Relaxed structures: MgSiO3

In MgSiO3, one Mg atom in 8 was replaced by Cr, Pd or Ta. All runs used one cell of 40 atoms, in which the atoms and the lattice relaxed.

Cr substituting for Mg in MgSiO3 (R-3), 1 in 8, spin-polarized, relaxed in r2SCAN:
{"group": "R3", "cell": {"a": 9.476, "c": 13.646}, "sites": [["Cr", "3a", 0, 0, 0.1416], ["Mg", "3a", 0, 0, 0.8597], ["Mg", "9b", 0.0002, 0.5005, 0.8594], ["Mg", "9b", 0.1668, 0.3338, 0.4731], ["O", "9b", 0.005, 0.691, 0.0736], ["O", "9b", 0.0053, 0.194, 0.0719], ["O", "9b", 0.0177, 0.1605, 0.7394], ["O", "9b", 0.0228, 0.3512, 0.5922], ["O", "9b", 0.0237, 0.8514, 0.593], ["O", "9b", 0.1486, 0.6724, 0.5932], ["O", "9b", 0.1615, 0.1452, 0.2627], ["O", "9b", 0.1722, 0.0238, 0.4078], ["Si", "3a", 0, 0, 0.3443], ["Si", "3a", 0, 0, 0.6578], ["Si", "9b", 0.0002, 0.4999, 0.658], ["Si", "9b", 0.0012, 0.5007, 0.3411]]}

Cr substituting for Mg in MgSiO3 (R-3), 1 in 8, spin-polarized, relaxed in PBEsol:
{"group": "R3", "cell": {"a": 9.502, "c": 13.663}, "sites": [["Cr", "3a", 0, 0, 0.1417], ["Mg", "3a", 0, 0, 0.8604], ["Mg", "9b", 0.0008, 0.5007, 0.8598], ["Mg", "9b", 0.1668, 0.3337, 0.4727], ["O", "9b", 0.0052, 0.1929, 0.0724], ["O", "9b", 0.0054, 0.6912, 0.0736], ["O", "9b", 0.0181, 0.1605, 0.7397], ["O", "9b", 0.0234, 0.3515, 0.5923], ["O", "9b", 0.0239, 0.8515, 0.5928], ["O", "9b", 0.1483, 0.6725, 0.5929], ["O", "9b", 0.1611, 0.1443, 0.2621], ["O", "9b", 0.1727, 0.0243, 0.4079], ["Si", "3a", 0, 0, 0.3439], ["Si", "3a", 0, 0, 0.6579], ["Si", "9b", 0.0003, 0.5, 0.6582], ["Si", "9b", 0.001, 0.5009, 0.3411]]}

Cr substituting for Mg in MgSiO3 (R-3), 1 in 8, spin-polarized, relaxed in r2SCAN+rVV10:
{"group": "R3", "cell": {"a": 9.462, "c": 13.604}, "sites": [["Cr", "3a", 0, 0, 0.1416], ["Mg", "3a", 0, 0, 0.8595], ["Mg", "9b", 0.0002, 0.5005, 0.8592], ["Mg", "9b", 0.1668, 0.3338, 0.4733], ["O", "9b", 0.005, 0.6909, 0.0738], ["O", "9b", 0.0053, 0.194, 0.0721], ["O", "9b", 0.0175, 0.1604, 0.7396], ["O", "9b", 0.0227, 0.3511, 0.592], ["O", "9b", 0.0236, 0.8513, 0.5928], ["O", "9b", 0.1488, 0.6724, 0.5931], ["O", "9b", 0.1615, 0.1453, 0.2625], ["O", "9b", 0.1722, 0.0237, 0.408], ["Si", "3a", 0, 0, 0.3444], ["Si", "3a", 0, 0, 0.6576], ["Si", "9b", 0.0002, 0.4998, 0.6579], ["Si", "9b", 0.0012, 0.5007, 0.3413]]}

Pd substituting for Mg in MgSiO3 (R-3), 1 in 8, spin-polarized, relaxed in r2SCAN:
{"group": "R3", "cell": {"a": 9.488, "c": 13.741}, "sites": [["Mg", "3a", 0, 0, 0.8596], ["Mg", "9b", 0.001, 0.5011, 0.8588], ["Mg", "9b", 0.167, 0.3341, 0.4725], ["O", "9b", 0.0041, 0.6915, 0.0734], ["O", "9b", 0.0051, 0.1976, 0.0699], ["O", "9b", 0.0172, 0.16, 0.7383], ["O", "9b", 0.0216, 0.3513, 0.5914], ["O", "9b", 0.0239, 0.8515, 0.5927], ["O", "9b", 0.1487, 0.6726, 0.5931], ["O", "9b", 0.1618, 0.1485, 0.2665], ["O", "9b", 0.1724, 0.0244, 0.409], ["Pd", "3a", 0, 0, 0.1446], ["Si", "3a", 0, 0, 0.3472], ["Si", "3a", 0, 0, 0.6575], ["Si", "9b", 0.0007, 0.5002, 0.6582], ["Si", "9b", 0.0021, 0.5013, 0.3399]]}

Pd substituting for Mg in MgSiO3 (R-3), 1 in 8, spin-polarized, relaxed in PBEsol:
{"group": "R3", "cell": {"a": 9.512, "c": 13.764}, "sites": [["Mg", "3a", 0, 0, 0.86], ["Mg", "9b", 0.002, 0.5014, 0.8591], ["Mg", "9b", 0.167, 0.833, 0.472], ["O", "9b", 0.0045, 0.6917, 0.0733], ["O", "9b", 0.0049, 0.1968, 0.0704], ["O", "9b", 0.0177, 0.16, 0.7385], ["O", "9b", 0.0222, 0.3516, 0.5915], ["O", "9b", 0.0239, 0.8514, 0.5924], ["O", "9b", 0.1483, 0.6727, 0.5927], ["O", "9b", 0.1613, 0.148, 0.2664], ["O", "9b", 0.1729, 0.025, 0.4092], ["Pd", "3a", 0, 0, 0.1449], ["Si", "3a", 0, 0, 0.3469], ["Si", "3a", 0, 0, 0.6574], ["Si", "9b", 0.001, 0.5004, 0.6584], ["Si", "9b", 0.002, 0.5015, 0.3397]]}

Pd substituting for Mg in MgSiO3 (R-3), 1 in 8, spin-polarized, relaxed in r2SCAN+rVV10:
{"group": "R3", "cell": {"a": 9.473, "c": 13.698}, "sites": [["Mg", "3a", 0, 0, 0.8593], ["Mg", "9b", 0.001, 0.5011, 0.8586], ["Mg", "9b", 0.167, 0.3341, 0.4727], ["O", "9b", 0.0041, 0.6915, 0.0736], ["O", "9b", 0.0051, 0.1977, 0.0701], ["O", "9b", 0.0171, 0.1599, 0.7384], ["O", "9b", 0.0215, 0.3512, 0.5911], ["O", "9b", 0.0238, 0.8513, 0.5925], ["O", "9b", 0.1489, 0.6726, 0.593], ["O", "9b", 0.1618, 0.1487, 0.2664], ["O", "9b", 0.1724, 0.0243, 0.4092], ["Pd", "3a", 0, 0, 0.1445], ["Si", "3a", 0, 0, 0.3473], ["Si", "3a", 0, 0, 0.6573], ["Si", "9b", 0.0007, 0.5002, 0.658], ["Si", "9b", 0.0021, 0.5013, 0.34]]}

Ta substituting for Mg in MgSiO3 (R-3), 1 in 8, spin-polarized, relaxed in r2SCAN:
{"group": "R3", "cell": {"a": 9.476, "c": 13.917}, "sites": [["Mg", "3a", 0, 0, 0.8596], ["Mg", "9b", 0.1652, 0.831, 0.1932], ["Mg", "9b", 0.1675, 0.8314, 0.4722], ["O", "9b", 0.0035, 0.1894, 0.0643], ["O", "9b", 0.0042, 0.6913, 0.0712], ["O", "9b", 0.018, 0.161, 0.7375], ["O", "9b", 0.0199, 0.3504, 0.5912], ["O", "9b", 0.0241, 0.8523, 0.5931], ["O", "9b", 0.1458, 0.672, 0.5904], ["O", "9b", 0.1598, 0.1464, 0.2705], ["O", "9b", 0.1743, 0.0248, 0.412], ["Si", "3a", 0, 0, 0.3537], ["Si", "3a", 0, 0, 0.6581], ["Si", "9b", 0.0019, 0.5014, 0.3379], ["Si", "9b", 0.002, 0.5007, 0.6582], ["Ta", "3a", 0, 0, 0.1535]]}

Ta substituting for Mg in MgSiO3 (R-3), 1 in 8, spin-polarized, relaxed in PBEsol:
{"group": "R3", "cell": {"a": 9.503, "c": 13.932}, "sites": [["Mg", "3a", 0, 0, 0.8604], ["Mg", "9b", 0.1653, 0.8311, 0.1937], ["Mg", "9b", 0.1675, 0.8313, 0.4717], ["O", "9b", 0.0035, 0.1881, 0.0649], ["O", "9b", 0.0047, 0.6913, 0.0711], ["O", "9b", 0.0186, 0.1611, 0.7378], ["O", "9b", 0.0205, 0.3506, 0.5914], ["O", "9b", 0.0245, 0.8526, 0.5929], ["O", "9b", 0.1452, 0.672, 0.59], ["O", "9b", 0.1589, 0.1453, 0.2699], ["O", "9b", 0.175, 0.0254, 0.412], ["Si", "3a", 0, 0, 0.3534], ["Si", "3a", 0, 0, 0.6582], ["Si", "9b", 0.0017, 0.5015, 0.3379], ["Si", "9b", 0.002, 0.5007, 0.6584], ["Ta", "3a", 0, 0, 0.1535]]}

Ta substituting for Mg in MgSiO3 (R-3), 1 in 8, spin-polarized, relaxed in r2SCAN+rVV10:
{"group": "R3", "cell": {"a": 9.462, "c": 13.872}, "sites": [["Mg", "3a", 0, 0, 0.8593], ["Mg", "9b", 0.1651, 0.831, 0.1928], ["Mg", "9b", 0.1675, 0.8315, 0.4724], ["O", "9b", 0.0036, 0.1897, 0.0646], ["O", "9b", 0.0041, 0.6912, 0.0716], ["O", "9b", 0.0178, 0.1609, 0.7376], ["O", "9b", 0.0198, 0.3504, 0.5909], ["O", "9b", 0.0241, 0.8522, 0.5929], ["O", "9b", 0.146, 0.672, 0.5903], ["O", "9b", 0.1598, 0.1468, 0.2704], ["O", "9b", 0.1743, 0.0247, 0.4121], ["Si", "3a", 0, 0, 0.3538], ["Si", "3a", 0, 0, 0.6579], ["Si", "9b", 0.0019, 0.5007, 0.6581], ["Si", "9b", 0.002, 0.5014, 0.3381], ["Ta", "3a", 0, 0, 0.1535]]}
